Relaxed structures: LiInW2O8

In LiInW2O8, one O atom in 32 (site 4 of 4) was replaced by N, P or Cl. All runs used one cell of 48 atoms, in which the atoms and the lattice relaxed.

LiInW2O8 (C2/c), relaxed in r2SCAN+rVV10:
{"group": "C2/c", "cell": {"a": 9.542, "b": 11.579, "c": 4.932, "beta": 90.89}, "sites": [["In", "4e", 0, 0.3378, 0.25], ["Li", "4e", 0, 0.1532, 0.75], ["O", "8f", 0.1204, 0.1889, 0.0978], ["O", "8f", 0.1286, 0.3155, 0.6043], ["O", "8f", 0.1427, 0.0503, 0.5589], ["O", "8f", 0.1441, 0.4485, 0.0595], ["W", "8f", 0.2412, 0.0903, 0.2501]]}

N substituting for O (site 4 of 4) in LiInW2O8 (C2/c), 1 in 32, spin-polarized, relaxed in HSE06:
48
Lattice="4.7192 -5.8711 4.9512 4.7206 5.8612 4.9382 -4.9062 5.8599 4.9374" pbc="T T T"
O -1.227 2.212 1.943
N 1.314 0.593 2.761
W 2.271 -1.058 3.675
Li -0.147 1.734 3.732
O 3.525 -2.104 4.421
O -1.325 3.721 4.436
O 3.553 3.662 4.435
O 3.298 0.633 4.6
O 1.328 -0.613 5.235
O -3.508 5.302 5.205
O 1.305 5.219 5.266
O 1.053 2.18 5.464
W -2.587 6.923 6.097
In 4.708 -1.945 6.161
W 2.192 1.015 6.155
In -0.114 3.929 6.191
Li 4.688 4.231 6.15
W 2.35 6.909 6.194
O 3.428 2.067 6.897
O -1.304 2.184 6.921
O -1.42 7.952 6.95
O 3.286 -0.663 7.107
O -1.516 5.217 7.081
O 3.304 5.317 7.163
O 1.241 0.533 7.674
O 6.068 0.623 7.744
O 1.26 6.498 7.735
O 5.904 -2.108 7.92
O 5.822 3.68 7.896
O 1.13 3.762 7.909
W 2.195 -1.07 8.632
In 4.647 1.926 8.628
W 7.121 -1.057 8.682
Li -0.176 1.613 8.655
W 2.334 4.82 8.673
In -0.159 7.778 8.667
O 3.475 3.659 9.382
O 3.262 0.591 9.543
O 8.047 0.548 9.638
O 3.248 6.422 9.64
O 1.218 5.228 10.202
O 0.99 2.2 10.323
O 5.843 2.085 10.387
O 1.05 7.959 10.402
Li 4.624 4.259 11.133
W 2.269 6.895 11.151
O 3.192 5.29 12.108
O 5.745 3.649 12.883

N substituting for O (site 4 of 4) in LiInW2O8 (C2/c), 1 in 32, spin-polarized, relaxed in PBEsol:
48
Lattice="4.7117 -5.8345 4.9585 4.7067 5.8206 4.9468 -4.8924 5.8246 4.9404" pbc="T T T"
O -1.209 2.209 1.958
N 1.322 0.594 2.793
W 2.254 -1.054 3.693
Li -0.129 1.827 3.731
O 3.531 -2.125 4.416
O 3.555 3.625 4.449
O -1.308 3.662 4.43
O 3.287 0.616 4.609
O -3.506 5.249 5.234
O 1.32 -0.627 5.27
O 1.3 5.205 5.265
O 1.037 2.177 5.457
W -2.593 6.874 6.132
In 4.698 -1.92 6.171
W 2.178 1.011 6.18
In -0.11 3.92 6.196
Li 4.68 4.073 6.167
W 2.348 6.866 6.188
O 3.433 2.091 6.891
O -1.287 2.186 6.938
O -1.391 7.941 6.938
O 3.286 -0.635 7.124
O -1.505 5.202 7.098
O 3.309 5.268 7.15
O 1.234 0.552 7.714
O 6.049 0.599 7.744
O 1.252 6.433 7.733
O 5.877 -2.131 7.944
O 5.789 3.636 7.898
O 1.119 3.697 7.927
In 4.63 1.892 8.644
W 2.192 -1.062 8.658
W 7.114 -1.053 8.679
Li -0.175 1.747 8.666
W 2.335 4.786 8.671
In -0.155 7.715 8.671
O 3.478 3.624 9.408
O 3.263 0.564 9.57
O 8.035 0.563 9.624
O 3.246 6.398 9.625
O 1.209 5.214 10.202
O 0.976 2.191 10.334
O 5.819 2.11 10.413
O 1.035 7.946 10.421
Li 4.615 4.089 11.145
W 2.269 6.855 11.15
O 3.193 5.24 12.093
O 5.724 3.615 12.887

N substituting for O (site 4 of 4) in LiInW2O8 (C2/c), 1 in 32, spin-polarized, relaxed in r2SCAN:
48
Lattice="4.7132 -5.8399 4.9638 4.7132 5.8307 4.9531 -4.8886 5.8307 4.9414" pbc="T T T"
O -1.213 2.213 1.959
N 1.305 0.596 2.785
W 2.257 -1.061 3.699
Li -0.138 1.819 3.736
O 3.527 -2.127 4.426
O -1.312 3.673 4.438
O 3.557 3.631 4.458
O 3.299 0.618 4.626
O -3.503 5.257 5.23
O 1.32 -0.627 5.267
O 1.302 5.207 5.263
O 1.047 2.182 5.459
W -2.58 6.895 6.126
In 4.702 -1.919 6.178
W 2.185 1.021 6.183
In -0.106 3.925 6.2
Li 4.687 4.096 6.172
W 2.358 6.883 6.193
O 3.432 2.094 6.906
O -1.285 2.188 6.942
O -1.397 7.947 6.955
O 3.291 -0.641 7.137
O -1.497 5.205 7.11
O 3.314 5.272 7.161
O 1.237 0.554 7.711
O 6.054 0.608 7.747
O 1.258 6.45 7.734
O 5.89 -2.127 7.947
O 5.805 3.645 7.906
O 1.13 3.707 7.928
In 4.643 1.901 8.649
W 2.189 -1.07 8.664
W 7.122 -1.059 8.69
Li -0.169 1.73 8.671
W 2.343 4.786 8.678
In -0.147 7.723 8.682
O 3.483 3.629 9.417
O 3.269 0.577 9.581
O 8.046 0.567 9.641
O 3.257 6.408 9.64
O 1.216 5.217 10.204
O 0.991 2.201 10.338
O 5.834 2.112 10.417
O 1.053 7.954 10.426
Li 4.624 4.118 11.154
W 2.283 6.871 11.159
O 3.206 5.247 12.11
O 5.735 3.62 12.898

P substituting for O (site 4 of 4) in LiInW2O8 (C2/c), 1 in 32, spin-polarized, relaxed in HSE06:
48
Lattice="4.7804 -5.9304 5.0296 4.7566 5.8614 4.9713 -4.9585 5.8808 4.96" pbc="T T T"
P 1.012 0.724 2.925
W 2.364 -1.188 3.741
Li -0.757 2.042 3.813
O 3.685 -2.159 4.5
O -1.335 3.717 4.491
O 3.589 3.655 4.454
O 3.376 0.581 4.683
O -3.5 5.356 5.184
O 1.448 -0.743 5.339
O 1.323 5.2 5.3
O 1.114 2.137 5.612
W -2.527 7.017 6.034
Li 4.735 4.315 6.145
W 2.252 0.943 6.225
In -0.113 3.926 6.249
W 2.307 6.902 6.217
In 4.8 -1.989 6.252
O 3.459 -3.68 6.924
O 3.483 1.996 6.978
O -1.32 2.158 6.953
O -1.363 7.996 6.954
O -1.573 5.207 7.147
O 3.361 -0.734 7.218
O 3.311 5.329 7.214
O 1.296 0.446 7.756
O 6.146 0.574 7.82
O 1.259 6.517 7.782
O 5.993 -2.119 8.005
O 5.949 3.553 8
O 1.142 3.79 7.961
W 2.241 -1.128 8.714
Li -0.172 1.541 8.71
In 4.707 1.878 8.682
W 2.367 4.812 8.741
In -0.19 7.771 8.734
W 7.23 -1.105 8.781
O 3.517 3.64 9.409
O 3.375 0.501 9.618
O 8.115 0.488 9.749
O 3.237 6.407 9.718
O 1.263 5.193 10.298
O 1.11 2.226 10.359
O 5.873 2.007 10.465
O 1.055 7.926 10.476
Li 4.694 4.219 11.246
W 2.259 6.869 11.25
O 3.239 5.27 12.23
O 5.832 3.569 13.038

P substituting for O (site 4 of 4) in LiInW2O8 (C2/c), 1 in 32, spin-polarized, relaxed in PBEsol:
48
Lattice="4.762 -5.9065 5.0103 4.7002 5.8168 4.9637 -4.9599 5.8677 4.9728" pbc="T T T"
O -1.295 2.262 1.933
P 0.95 0.684 2.901
W 2.339 -1.191 3.735
Li -0.646 2.096 3.877
O 3.672 -2.189 4.475
O 3.568 3.613 4.467
O -1.359 3.708 4.506
O 3.329 0.553 4.657
O -3.54 5.327 5.199
O 1.417 -0.76 5.337
O 1.298 5.189 5.307
O 1.043 2.125 5.544
W -2.584 6.986 6.06
W 2.198 0.944 6.209
Li 4.713 4.085 6.176
W 2.273 6.872 6.21
In 4.764 -1.972 6.254
In -0.138 3.937 6.257
O 3.441 2.036 6.932
O -1.39 8.002 6.946
O -1.319 2.179 6.978
O 3.328 -0.693 7.203
O -1.596 5.218 7.155
O 3.317 5.307 7.211
O 1.251 0.477 7.754
O 6.082 0.537 7.796
O 1.218 6.45 7.772
O 5.863 3.506 7.947
O 5.928 -2.159 8.02
O 1.119 3.729 7.956
W 2.195 -1.109 8.703
Li -0.195 1.703 8.719
In 4.643 1.84 8.666
W 2.34 4.791 8.734
In -0.23 7.717 8.718
W 7.192 -1.113 8.758
O 3.491 3.612 9.423
O 3.324 0.489 9.616
O 8.057 0.5 9.706
O 3.195 6.395 9.702
O 1.05 2.239 10.334
O 1.214 5.184 10.285
O 5.809 2.033 10.457
O 0.986 7.922 10.478
Li 4.619 4.016 11.221
W 2.203 6.84 11.24
O 3.181 5.228 12.201
O 5.737 3.529 12.985

P substituting for O (site 4 of 4) in LiInW2O8 (C2/c), 1 in 32, spin-polarized, relaxed in r2SCAN:
48
Lattice="4.777 -5.9079 5.0283 4.7281 5.8226 4.9744 -4.9606 5.8627 4.9689" pbc="T T T"
O -1.312 2.26 1.925
P 0.993 0.7 2.915
W 2.354 -1.199 3.752
Li -0.684 2.069 3.845
O 3.685 -2.195 4.494
O 3.58 3.615 4.474
O -1.353 3.698 4.504
O 3.365 0.556 4.693
O -3.524 5.324 5.201
O 1.305 5.188 5.299
O 1.435 -0.762 5.351
O 1.078 2.132 5.573
W -2.554 7.001 6.053
W 2.224 0.951 6.231
Li 4.73 4.12 6.187
W 2.288 6.878 6.214
In 4.782 -1.969 6.267
In -0.122 3.928 6.255
O 3.464 2.033 6.961
O -1.315 2.17 6.976
O -1.373 8.002 6.954
O 3.351 -0.706 7.231
O -1.571 5.201 7.172
O 3.303 5.284 7.212
O 1.275 0.475 7.771
O 6.114 0.55 7.807
O 1.229 6.461 7.774
O 5.965 -2.146 8.026
O 5.907 3.512 7.975
O 1.127 3.724 7.971
W 2.213 -1.124 8.725
Li -0.185 1.693 8.73
In 4.68 1.845 8.683
W 2.354 4.774 8.741
In -0.209 7.717 8.734
W 7.225 -1.117 8.777
O 3.508 3.607 9.436
O 3.358 0.493 9.638
O 8.092 0.5 9.736
O 3.216 6.391 9.713
O 1.232 5.179 10.293
O 1.082 2.237 10.356
O 5.845 2.029 10.473
O 1.022 7.926 10.487
Li 4.657 4.051 11.245
W 2.234 6.847 11.249
O 3.216 5.225 12.223
O 5.782 3.532 13.017

Cl substituting for O (site 4 of 4) in LiInW2O8 (C2/c), 1 in 32, spin-polarized, relaxed in HSE06:
48
Lattice="4.7832 -5.9141 5.0267 4.6981 5.7986 4.9721 -5.0061 5.869 5.0041" pbc="T T T"
O -1.307 2.221 1.967
Cl 0.998 0.77 2.948
W 2.394 -1.15 3.831
Li -0.653 2.039 3.905
O 3.604 -2.246 4.492
O 3.55 3.629 4.468
O -1.329 3.728 4.52
O 3.335 0.544 4.687
O -3.51 5.302 5.174
O 1.397 -0.722 5.337
O 1.257 5.182 5.319
O 1.061 2.135 5.626
W -2.571 6.917 6.035
W 2.206 0.958 6.248
Li 4.685 4.282 6.165
W 2.241 6.845 6.247
In 4.796 -2.046 6.278
In -0.171 3.941 6.301
O -1.38 2.184 6.948
O -1.311 7.992 6.911
O 3.456 2.009 6.958
O 3.342 -0.746 7.189
O 3.203 5.222 7.226
O -1.683 5.274 7.232
O 1.283 0.462 7.776
O 6.104 0.569 7.81
O 1.179 6.454 7.788
O 5.897 3.589 8.016
O 1.015 3.74 8.029
O 5.945 -2.142 8.052
W 2.245 -1.135 8.703
In 4.69 1.895 8.68
In -0.307 7.725 8.709
W 7.2 -1.118 8.791
Li -0.18 1.522 8.777
W 2.29 4.765 8.762
O 3.431 3.59 9.429
O 3.34 0.571 9.586
O 3.137 6.349 9.728
O 8.071 0.451 9.775
O 1.163 5.134 10.339
O 5.874 2.008 10.467
O 0.973 2.131 10.478
O 0.944 7.859 10.472
Li 4.443 3.854 11.317
W 2.141 6.817 11.266
O 3.136 5.224 12.275
O 5.781 3.508 13.032

Cl substituting for O (site 4 of 4) in LiInW2O8 (C2/c), 1 in 32, spin-polarized, relaxed in PBEsol:
48
Lattice="4.7346 -5.8516 5.0028 4.7068 5.8051 4.9744 -4.9688 5.8279 5.018" pbc="T T T"
O -1.283 2.223 1.988
Cl 0.95 0.702 2.877
W 2.377 -1.142 3.83
Li -0.531 2.081 3.947
O 3.612 -2.254 4.471
O 3.58 3.623 4.48
O -1.329 3.72 4.518
O 3.309 0.551 4.675
O -3.511 5.287 5.21
O 1.364 -0.714 5.33
O 1.264 5.192 5.309
O 1.014 2.133 5.549
W -2.499 6.863 6.067
W 2.191 0.987 6.241
Li 4.701 4.134 6.187
In 4.763 -1.968 6.284
In -0.146 3.932 6.293
W 2.277 6.842 6.25
O 3.433 2.084 6.931
O -1.345 7.953 6.948
O -1.336 2.179 6.994
O 3.298 -0.672 7.181
O 3.205 5.214 7.203
O -1.668 5.268 7.222
O 1.243 0.517 7.781
O 6.075 0.572 7.789
O 1.183 6.418 7.798
O 5.893 3.601 7.972
O 1.027 3.674 8.042
O 5.902 -2.144 8.059
W 2.16 -1.098 8.683
In 4.697 1.929 8.652
W 7.157 -1.061 8.764
Li -0.209 1.701 8.768
W 2.281 4.764 8.755
In -0.244 7.693 8.768
O 3.461 3.609 9.449
O 3.306 0.62 9.598
O 8.033 0.53 9.738
O 3.167 6.368 9.717
O 1.159 5.167 10.319
O 5.806 2.084 10.487
O 0.994 2.164 10.495
O 0.97 7.913 10.527
Li 4.53 3.942 11.246
W 2.198 6.819 11.265
O 3.147 5.214 12.24
O 5.715 3.54 12.984

Cl substituting for O (site 4 of 4) in LiInW2O8 (C2/c), 1 in 32, spin-polarized, relaxed in r2SCAN:
48
Lattice="4.7681 -5.8861 5.0228 4.6898 5.7846 4.9777 -4.9932 5.8492 5.0125" pbc="T T T"
O -1.298 2.229 1.994
Cl 0.975 0.743 2.933
W 2.384 -1.159 3.836
Li -0.564 2.066 3.945
O 3.602 -2.268 4.491
O 3.556 3.606 4.485
O -1.333 3.711 4.532
O 3.327 0.536 4.696
O -3.525 5.286 5.183
O 1.378 -0.731 5.343
O 1.25 5.18 5.315
O 1.034 2.14 5.59
W -2.566 6.895 6.047
Li 4.693 4.144 6.192
In 4.779 -2.013 6.291
W 2.192 0.976 6.253
In -0.166 3.945 6.308
W 2.248 6.837 6.251
O -1.324 7.974 6.921
O 3.442 2.051 6.952
O -1.362 2.189 6.98
O 3.329 -0.711 7.195
O 3.198 5.193 7.221
O -1.673 5.262 7.243
O 1.261 0.49 7.783
O 6.082 0.56 7.801
O 1.167 6.418 7.79
O 5.88 3.569 7.994
O 1.013 3.687 8.045
O 5.925 -2.156 8.067
W 2.213 -1.131 8.704
In 4.682 1.889 8.683
In -0.296 7.693 8.725
W 7.189 -1.109 8.787
Li -0.192 1.647 8.774
W 2.284 4.745 8.765
O 3.437 3.579 9.454
O 3.325 0.578 9.6
O 3.142 6.35 9.729
O 8.054 0.482 9.766
O 1.148 5.141 10.335
O 5.848 2.043 10.483
O 0.959 2.148 10.486
O 0.943 7.882 10.494
Li 4.479 3.85 11.3
W 2.151 6.814 11.269
O 3.138 5.202 12.268
O 5.743 3.498 13.01

Cl substituting for O (site 4 of 4) in LiInW2O8 (C2/c), 1 in 32, spin-polarized, relaxed in r2SCAN+rVV10:
48
Lattice="4.7446 -5.8469 5.0017 4.6633 5.7492 4.9637 -4.9681 5.8163 4.998" pbc="T T T"
O -1.287 2.224 2.005
Cl 0.959 0.73 2.927
W 2.365 -1.159 3.829
Li -0.517 2.081 3.943
O 3.585 -2.27 4.476
O 3.543 3.577 4.48
O -1.335 3.685 4.524
O 3.311 0.525 4.687
O -3.529 5.246 5.177
O 1.357 -0.732 5.333
O 1.239 5.159 5.29
O 1.017 2.136 5.554
W -2.564 6.857 6.036
W 2.175 0.981 6.236
Li 4.672 4.045 6.18
W 2.245 6.801 6.226
In 4.752 -1.982 6.275
In -0.165 3.937 6.292
O 3.424 2.067 6.923
O -1.325 7.94 6.901
O -1.347 2.186 6.972
O 3.31 -0.684 7.175
O -1.663 5.238 7.226
O 3.188 5.151 7.183
O 1.241 0.507 7.766
O 6.046 0.545 7.764
O 1.154 6.364 7.758
O 5.889 -2.16 8.048
O 5.843 3.539 7.952
O 1.007 3.639 8.026
W 2.187 -1.12 8.68
W 7.159 -1.103 8.748
Li -0.189 1.699 8.742
In 4.657 1.868 8.654
W 2.275 4.713 8.73
In -0.293 7.639 8.695
O 3.427 3.556 9.434
O 3.307 0.567 9.575
O 8.021 0.494 9.718
O 3.136 6.325 9.687
O 1.135 5.127 10.291
O 0.943 2.15 10.449
O 5.818 2.053 10.449
O 0.936 7.861 10.465
W 2.146 6.783 11.225
Li 4.466 3.819 11.254
O 3.129 5.165 12.211
O 5.704 3.476 12.949
